Mn6ZnHgCN (P4/mmm)

Mn6ZnHgCN was built from Mn6Zn2CN (P4/mmm) by making a 2 + 2 superlattice of Zn and Hg (001) planes.

How was it computed?
The geometry is from PBE (VASP, 520 eV cutoff) under symmetry constraints. Values from the machine-learned potential MACE-MPA-0 follow a separate relaxation.

Computing times, on virtual CPUs of a shared server
Method | k-points | One run
PBE (VASP) | 8×8×2 | 6 min on 16 CPUs
MACE-MPA-0 | n/a | under 1 s on 1 CPU
One run is the wall time to compute the 20-atom cell from scratch, at fixed geometry with those k-points, plus any analysis of its bands, orbitals and charges, which differs between methods.

The density of states is a broadened average over interpolated bands, and can be 20% or more from the value at the Fermi level itself. The formation energy's elemental references include diamond-cubic C and antiferromagnetic fcc Mn. The spins were started parallel, and another order may lie lower.

Where are the atoms?
data_Mn6ZnHgCN
_symmetry_space_group_name_H-M 'P4/mmm'
_symmetry_Int_Tables_number 123
_cell_length_a 3.988
_cell_length_b 3.988
_cell_length_c 15.406
_cell_angle_alpha 90
_cell_angle_beta 90
_cell_angle_gamma 90
loop_
_atom_site_label
_atom_site_fract_x
_atom_site_fract_y
_atom_site_fract_z
C1 0 0 0
C2 0 0 0.5
N1 0 0 0.2566
Mn1 0 0 0.13
Mn2 0 0 0.3792
Mn3 0 0.5 0.2686
Mn4 0 0.5 0
Mn5 0 0.5 0.5
Hg1 0.5 0.5 0.1324
Zn1 0.5 0.5 0.3836

What does the calculation predict?
Property | Method and value
Formation energy (eV/atom) | PBE gives −0.075, MACE-MPA-0 gives −0.096
Spin moment per atom (μB) | PBE gives 1.55
Volume per atom (Å³) | PBE gives 12.25, MACE-MPA-0 gives 12.13
Bulk modulus (GPa) | MACE-MPA-0 gives 130
Density of states within 0.4 eV of E_F (states/eV per atom) | PBE gives 0.73

It has no band gap in PBE, and the states at the Fermi level are mainly Mn d.

What is known of its stability?
At 0 K, MACE-MPA-0 finds no imaginary vibration in a supercell of 80 atoms.